Relaxed structures: GeSi2

In GeSi2, every Ge atom was replaced by C or Sn. Each began in the structure of GeSi2, and the atoms and the lattice relaxed within its symmetry.

GeSi2 (P3m1), relaxed in PBE (GPAW):
{"group": "P3m1", "cell": {"a": 3.919, "c": 19.424}, "sites": [["Ge", "1b", "1/3", "2/3", 0.0213], ["Ge", "1b", "1/3", "2/3", 0.1495], ["Ge", "1c", "2/3", "1/3", 0.521], ["Ge", "1c", "2/3", "1/3", 0.9751], ["Si", "1b", "1/3", "2/3", 0.3552], ["Si", "1b", "1/3", "2/3", 0.4778], ["Si", "1b", "1/3", "2/3", 0.6866], ["Si", "1b", "1/3", "2/3", 0.8097], ["Si", "1c", "2/3", "1/3", 0.1924], ["Si", "1c", "2/3", "1/3", 0.3151], ["Si", "1c", "2/3", "1/3", 0.6468], ["Si", "1c", "2/3", "1/3", 0.8495]]}

CSi2 (P3m1), unstable to distortion according to a learned potential, relaxed in PBE (GPAW):
{"group": "P3m1", "cell": {"a": 2.844, "c": 21.627}, "sites": [["C", "1b", "1/3", "2/3", 0.0317], ["C", "1b", "1/3", "2/3", 0.103], ["C", "1c", "2/3", "1/3", 0.0077], ["C", "1c", "2/3", "1/3", 0.5279], ["Si", "1b", "1/3", "2/3", 0.3808], ["Si", "1b", "1/3", "2/3", 0.493], ["Si", "1b", "1/3", "2/3", 0.7083], ["Si", "1b", "1/3", "2/3", 0.8236], ["Si", "1c", "2/3", "1/3", 0.1405], ["Si", "1c", "2/3", "1/3", 0.2517], ["Si", "1c", "2/3", "1/3", 0.6143], ["Si", "1c", "2/3", "1/3", 0.9175]]}

SnSi2 (P3m1), unstable to distortion according to a learned potential, relaxed in PBE (GPAW):
{"group": "P3m1", "cell": {"a": 4.099, "c": 20.649}, "sites": [["Si", "1b", "1/3", "2/3", 0.3595], ["Si", "1b", "1/3", "2/3", 0.4747], ["Si", "1b", "1/3", "2/3", 0.683], ["Si", "1b", "1/3", "2/3", 0.7989], ["Si", "1c", "2/3", "1/3", 0.2094], ["Si", "1c", "2/3", "1/3", 0.3248], ["Si", "1c", "2/3", "1/3", 0.6496], ["Si", "1c", "2/3", "1/3", 0.8316], ["Sn", "1b", "1/3", "2/3", 0.0254], ["Sn", "1b", "1/3", "2/3", 0.1626], ["Sn", "1c", "2/3", "1/3", 0.5221], ["Sn", "1c", "2/3", "1/3", 0.9584]]}

SnSi2 (P3m1), held on the lattice of GeSi2, relaxed in PBE (GPAW):
{"group": "P3m1", "cell": {"a": 3.918, "c": 19.431}, "sites": [["Si", "1b", "1/3", "2/3", 0.3585], ["Si", "1b", "1/3", "2/3", 0.4753], ["Si", "1b", "1/3", "2/3", 0.682], ["Si", "1b", "1/3", "2/3", 0.7998], ["Si", "1c", "2/3", "1/3", 0.21], ["Si", "1c", "2/3", "1/3", 0.3269], ["Si", "1c", "2/3", "1/3", 0.6527], ["Si", "1c", "2/3", "1/3", 0.8276], ["Sn", "1b", "1/3", "2/3", 0.0257], ["Sn", "1b", "1/3", "2/3", 0.162], ["Sn", "1c", "2/3", "1/3", 0.5246], ["Sn", "1c", "2/3", "1/3", 0.9549]]}
